Relaxed structures: MgCdZn2S4

Biaxial strain was applied to MgCdZn2S4 in the (010) plane. Positive strain is tensile. Indices refer to the conventional cell of the ordered crystal (Amm2). On the tetragonal axes of the simpler crystal in which Mg and Cd aren't told apart, (010) is of the type {100}. The atoms and the rest of the lattice relaxed, so that the only stress is the imposed one.

MgCdZn2S4 (Amm2), relaxed in r2SCAN (VASP):
{"group": "Amm2", "cell": {"a": 3.925, "b": 7.848, "c": 11.264}, "sites": [["Cd", "2b", 0.5, 0, 0.5018], ["Mg", "2b", 0.5, 0, 0.9985], ["S", "2a", 0, 0, 0.3621], ["S", "2a", 0, 0, 0.8683], ["S", "4e", 0.5, 0.2424, 0.1347], ["Zn", "4d", 0, 0.2489, 0.75]]}

MgCdZn2S4 (Amm2), +1.2% biaxial strain in the (010) plane, relaxed in r2SCAN (VASP):
{"group": "Amm2", "cell": {"a": 3.972, "b": 7.771, "c": 11.398}, "sites": [["Cd", "2b", 0.5, 0, 0.4994], ["Mg", "2b", 0.5, 0, 0.9987], ["S", "2a", 0, 0, 0.3623], ["S", "2a", 0, 0, 0.8701], ["S", "4e", 0.5, 0.2435, 0.1356], ["Zn", "4d", 0, 0.2476, 0.7492]]}

MgCdZn2S4 (Amm2), +1.2% biaxial strain in the (010) plane, relaxed in PBEsol (VASP):
{"group": "Amm2", "cell": {"a": 3.953, "b": 7.721, "c": 11.347}, "sites": [["Cd", "2b", 0.5, 0, 0.5], ["Mg", "2b", 0.5, 0, 0.9978], ["S", "2a", 0, 0, 0.3634], ["S", "2a", 0, 0, 0.8685], ["S", "4e", 0.5, 0.2437, 0.1361], ["Zn", "4d", 0, 0.2485, 0.749]]}

MgCdZn2S4 (Amm2), +2.4% biaxial strain in the (010) plane, relaxed in r2SCAN (VASP):
{"group": "Amm2", "cell": {"a": 4.019, "b": 7.702, "c": 11.533}, "sites": [["Cd", "2b", 0.5, 0, 0.4979], ["Mg", "2b", 0.5, 0, 0.9985], ["S", "2a", 0, 0, 0.3629], ["S", "2a", 0, 0, 0.8712], ["S", "4e", 0.5, 0.2439, 0.1363], ["Zn", "4d", 0, 0.2472, 0.7484]]}

MgCdZn2S4 (Amm2), +2.4% biaxial strain in the (010) plane, relaxed in PBEsol (VASP):
{"group": "Amm2", "cell": {"a": 4.0, "b": 7.649, "c": 11.482}, "sites": [["Cd", "2b", 0.5, 0, 0.4987], ["Mg", "2b", 0.5, 0, 0.9973], ["S", "2a", 0, 0, 0.3642], ["S", "2a", 0, 0, 0.8695], ["S", "4e", 0.5, 0.244, 0.1368], ["Zn", "4d", 0, 0.2483, 0.7483]]}

MgCdZn2S4 (Amm2), +3.6% biaxial strain in the (010) plane, relaxed in r2SCAN (VASP):
{"group": "Amm2", "cell": {"a": 4.066, "b": 7.64, "c": 11.668}, "sites": [["Cd", "2b", 0.5, 0, 0.4967], ["Mg", "2b", 0.5, 0, 0.9982], ["S", "2a", 0, 0, 0.3636], ["S", "2a", 0, 0, 0.872], ["S", "4e", 0.5, 0.2443, 0.1368], ["Zn", "4d", 0, 0.2471, 0.7479]]}

MgCdZn2S4 (Amm2), +3.6% biaxial strain in the (010) plane, relaxed in PBEsol (VASP):
{"group": "Amm2", "cell": {"a": 4.047, "b": 7.584, "c": 11.616}, "sites": [["Cd", "2b", 0.5, 0, 0.4976], ["Mg", "2b", 0.5, 0, 0.9969], ["S", "2a", 0, 0, 0.3649], ["S", "2a", 0, 0, 0.8703], ["S", "4e", 0.5, 0.2442, 0.1374], ["Zn", "4d", 0, 0.2482, 0.7477]]}

MgCdZn2S4 (Amm2), +3.6% biaxial strain in the (010) plane, other dimensions held, relaxed in r2SCAN (VASP):
{"group": "Amm2", "cell": {"a": 4.066, "b": 7.85, "c": 11.668}, "sites": [["Cd", "2b", 0.5, 0, 0.499], ["Mg", "2b", 0.5, 0, 0.9984], ["S", "2a", 0, 0, 0.3633], ["S", "2a", 0, 0, 0.87], ["S", "4e", 0.5, 0.2438, 0.1357], ["Zn", "4d", 0, 0.2486, 0.749]]}

MgCdZn2S4 (Amm2), +3.6% biaxial strain in the (010) plane, other dimensions held, relaxed in PBEsol (VASP):
{"group": "Amm2", "cell": {"a": 4.047, "b": 7.801, "c": 11.616}, "sites": [["Cd", "2b", 0.5, 0, 0.4993], ["Mg", "2b", 0.5, 0, 0.9978], ["S", "2a", 0, 0, 0.364], ["S", "2a", 0, 0, 0.8687], ["S", "4e", 0.5, 0.2445, 0.1362], ["Zn", "4d", 0, 0.2489, 0.7489]]}
